Relaxed structures: Cd2SeS

In Cd2SeS, every Cd atom was replaced by Mg, Zn or Hg. Each began in the structure of Cd2SeS, and the atoms and the lattice relaxed within its symmetry.

Cd2SeS (P-4m2), relaxed in PBEsol+D3(BJ) (GPAW):
{"group": "P-4m2", "cell": {"a": 4.164, "c": 5.885}, "sites": [["Cd", "2g", 0, 0.5, 0.2375], ["S", "1b", 0.5, 0.5, 0], ["Se", "1d", 0, 0, 0.5]]}

Mg2SeS (P-4m2), relaxed in r2SCAN+rVV10 (VASP):
{"group": "P-4m2", "cell": {"a": 4.09, "c": 5.771}, "sites": [["Mg", "2g", 0, 0.5, 0.2371], ["S", "1b", 0.5, 0.5, 0], ["Se", "1d", 0, 0, 0.5]]}

Zn2SeS (P-4m2), relaxed in PBEsol (Quantum ESPRESSO):
{"group": "P-4m2", "cell": {"a": 3.883, "c": 5.49}, "sites": [["S", "1b", 0.5, 0.5, 0], ["Se", "1d", 0, 0, 0.5], ["Zn", "2g", 0, 0.5, 0.2366]]}

Zn2SeS (P-4m2), relaxed in r2SCAN+rVV10 (VASP):
{"group": "P-4m2", "cell": {"a": 3.895, "c": 5.505}, "sites": [["S", "1b", 0.5, 0.5, 0], ["Se", "1d", 0, 0, 0.5], ["Zn", "2g", 0, 0.5, 0.2366]]}

Zn2SeS (P-4m2), relaxed in rev-vdW-DF2 (CP2K):
{"group": "P-4m2", "cell": {"a": 3.949, "c": 5.566}, "sites": [["S", "1b", 0.5, 0.5, 0], ["Se", "1d", 0, 0, 0.5], ["Zn", "2g", 0, 0.5, 0.2367]]}

Hg2SeS (P-4m2), relaxed in PBEsol+D3(BJ) (GPAW):
{"group": "P-4m2", "cell": {"a": 4.214, "c": 5.967}, "sites": [["Hg", "2g", 0, 0.5, 0.2374], ["S", "1b", 0.5, 0.5, 0], ["Se", "1d", 0, 0, 0.5]]}

Hg2SeS (P-4m2), relaxed in rev-vdW-DF2 (CP2K):
{"group": "P-4m2", "cell": {"a": 4.329, "c": 6.131}, "sites": [["Hg", "2g", 0, 0.5, 0.2372], ["S", "1b", 0.5, 0.5, 0], ["Se", "1d", 0, 0, 0.5]]}

Hg2SeS (P-4m2), held on the lattice of Cd2SeS, relaxed in PBEsol (Quantum ESPRESSO):
{"group": "P-4m2", "cell": {"a": 4.215, "c": 5.958}, "sites": [["Hg", "2g", 0, 0.5, 0.2372], ["S", "1b", 0.5, 0.5, 0], ["Se", "1d", 0, 0, 0.5]]}

Hg2SeS (P-4m2), held on the lattice of Cd2SeS, relaxed in r2SCAN+rVV10 (VASP):
{"group": "P-4m2", "cell": {"a": 4.236, "c": 5.984}, "sites": [["Hg", "2g", 0, 0.5, 0.2373], ["S", "1b", 0.5, 0.5, 0], ["Se", "1d", 0, 0, 0.5]]}

Hg2SeS (P-4m2), held on the lattice of Cd2SeS, relaxed in rev-vdW-DF2 (CP2K):
{"group": "P-4m2", "cell": {"a": 4.279, "c": 6.05}, "sites": [["Hg", "2g", 0, 0.5, 0.2368], ["S", "1b", 0.5, 0.5, 0], ["Se", "1d", 0, 0, 0.5]]}
